Relaxed structures: Hf3Zr4CN6

One point defect at a time was put into Hf3Zr4CN6: N vacancy (site 1 of 6); Zr vacancy (site 2 of 4). The perfect cell has 28 atoms. Its lattice was held, and the atoms relaxed.

Hf3Zr4CN6 (P1), relaxed in r2SCAN:
28
Lattice="5.3763 1.6164 0.0026 0 6.4655 0 -0.9729 3.2328 9.6737" pbc="T T T"
Hf 1.442 1.616 0.693
Hf 1.442 4.849 0.693
N 2.878 3.233 1.321
N 2.878 6.465 1.321
Zr 4.366 4.849 2.089
Zr 4.366 8.082 2.089
N 0.481 1.617 2.712
N 0.481 4.85 2.712
Zr 1.968 3.233 3.467
Zr 1.968 6.466 3.467
C 3.419 4.849 4.169
C 3.419 8.082 4.169
Zr 4.885 3.232 4.829
Zr 4.885 6.465 4.829
N 1.039 3.233 5.572
N 1.039 6.465 5.572
Hf 2.479 4.849 6.205
Hf 2.479 8.082 6.205
N 3.882 6.465 6.94
N 3.882 9.698 6.94
Zr 0.02 3.232 7.599
Zr 0.02 6.464 7.599
N 1.517 4.849 8.324
N 1.517 8.082 8.324
Hf 2.941 6.467 8.986
Hf 2.941 9.699 8.986
N 4.398 4.85 9.667
N 4.398 8.082 9.667

Hf3Zr4CN6 (P1), relaxed in PBEsol:
28
Lattice="5.3396 1.6057 0.0019 0 6.4229 0 -0.9673 3.2115 9.607" pbc="T T T"
Hf 1.435 1.605 0.686
Hf 1.435 4.817 0.686
N 2.866 3.211 1.323
N 2.866 6.423 1.323
Zr 4.339 4.818 2.068
Zr 4.339 8.029 2.068
N 0.474 1.607 2.703
N 0.474 4.818 2.703
Zr 1.947 3.212 3.439
Zr 1.947 6.423 3.439
C 3.396 4.817 4.136
C 3.396 8.028 4.136
Zr -0.483 1.605 4.797
Zr -0.483 4.817 4.797
N 1.024 3.211 5.525
N 1.024 6.423 5.525
Hf 2.456 4.817 6.169
Hf 2.456 8.029 6.169
N 3.863 6.422 6.886
N 3.863 9.634 6.886
Zr 0.018 3.21 7.548
Zr 0.018 6.422 7.548
N 1.498 4.817 8.262
N 1.498 8.029 8.262
Hf 2.92 6.424 8.924
Hf 2.92 9.635 8.924
N 4.367 4.818 9.6
N 4.367 8.029 9.6

A neutral N vacancy (site 1 of 6) in Hf3Zr4CN6 (P1), 28-atom cell, relaxed in r2SCAN:
27
Lattice="5.3763 1.6164 0.0026 0 6.4655 0 -0.9729 3.2328 9.6737" pbc="T T T"
Hf 1.492 1.65 0.696
Hf 1.481 4.818 0.707
N 2.887 3.239 1.336
N 2.898 6.464 1.341
Zr 4.378 4.855 2.068
Zr 4.365 8.078 2.101
N 0.486 1.618 2.714
N 0.473 4.847 2.727
Zr 1.975 6.463 3.443
Zr 1.961 3.236 3.454
C 3.419 4.851 4.173
C 3.418 8.081 4.158
Zr 4.885 3.237 4.835
Zr 4.889 6.462 4.831
N 1.038 3.235 5.579
N 1.032 6.462 5.579
Hf 2.466 4.849 6.228
Hf 2.48 8.08 6.203
N 3.89 6.476 6.921
N 3.875 9.687 6.934
Zr 0.013 3.237 7.611
Zr 0.01 6.46 7.624
N 1.505 4.855 8.303
N 1.52 8.072 8.301
Hf 2.9 6.495 8.967
Hf 2.892 9.663 8.978
N 4.398 8.083 9.672

A neutral N vacancy (site 1 of 6) in Hf3Zr4CN6 (P1), 28-atom cell, relaxed in PBEsol:
27
Lattice="5.3396 1.6057 0.0019 0 6.4229 0 -0.9673 3.2115 9.607" pbc="T T T"
Hf 1.489 1.646 0.694
Hf 1.477 4.78 0.708
N 2.873 3.214 1.335
N 2.877 6.425 1.335
Zr 4.347 4.821 2.048
Zr 4.33 8.026 2.094
N 0.478 1.604 2.699
N 0.465 4.819 2.709
Zr 1.936 3.215 3.436
Zr 1.952 6.42 3.417
C 3.396 4.82 4.139
C 3.395 8.027 4.124
Zr -0.482 1.609 4.802
Zr -0.479 4.814 4.799
N 1.024 3.213 5.533
N 1.02 6.421 5.53
Hf 2.448 4.819 6.189
Hf 2.463 8.025 6.164
N 3.874 6.429 6.876
N 3.86 9.629 6.887
Zr 0.025 3.215 7.532
Zr 0.011 6.419 7.57
N 1.49 4.819 8.249
N 1.497 8.023 8.246
Hf 2.877 6.459 8.9
Hf 2.867 9.593 8.913
N 4.368 8.029 9.603

A neutral Zr vacancy (site 2 of 4) in Hf3Zr4CN6 (P1), 28-atom cell, relaxed in r2SCAN:
27
Lattice="5.3763 1.6164 0.0026 0 6.4655 0 -0.9729 3.2328 9.6737" pbc="T T T"
Hf 1.42 1.615 0.72
Hf 1.457 4.854 0.678
N 2.869 3.232 1.347
N 2.87 6.471 1.323
Zr 4.322 4.875 2.146
Zr 4.351 8.058 2.162
N 0.504 4.854 2.586
N 0.457 1.609 2.722
Zr 1.832 3.26 3.511
Zr 1.951 6.454 3.536
C 3.354 4.808 4.148
C 3.355 8.129 4.129
Zr 4.858 3.234 4.815
N 1.115 3.172 5.624
N 1.119 6.522 5.611
Hf 2.489 4.864 6.161
Hf 2.584 8.055 6.184
N 3.915 9.71 6.936
N 3.87 6.45 7.055
Zr 0.042 3.258 7.501
Zr 0.069 6.442 7.518
N 1.513 4.847 8.325
N 1.52 8.08 8.305
Hf 2.929 6.462 9.004
Hf 2.959 9.698 8.967
N -0.969 3.232 9.647
N -0.971 6.462 9.65

A neutral Zr vacancy (site 2 of 4) in Hf3Zr4CN6 (P1), 28-atom cell, relaxed in PBEsol:
27
Lattice="5.3396 1.6057 0.0019 0 6.4229 0 -0.9673 3.2115 9.607" pbc="T T T"
Hf 1.416 1.605 0.708
Hf 1.45 4.822 0.667
N 2.858 6.427 1.327
N 2.855 3.212 1.35
Zr 4.303 4.842 2.12
Zr 4.327 8.006 2.132
N 0.501 4.823 2.587
N 0.452 1.6 2.714
Zr 1.831 3.237 3.477
Zr 1.928 6.41 3.502
C 3.342 4.783 4.119
C 3.342 8.07 4.102
Zr 4.834 3.213 4.789
N 1.094 3.155 5.574
N 1.095 6.473 5.56
Hf 2.462 4.832 6.127
Hf 2.553 8.002 6.152
N 3.89 9.645 6.878
N 3.85 6.408 6.991
Zr 0.035 3.235 7.46
Zr 0.058 6.4 7.475
N 1.503 8.027 8.239
N 1.496 4.816 8.26
Hf 2.907 6.42 8.946
Hf 2.938 9.634 8.906
N -0.965 3.211 9.584
N -0.966 6.42 9.587
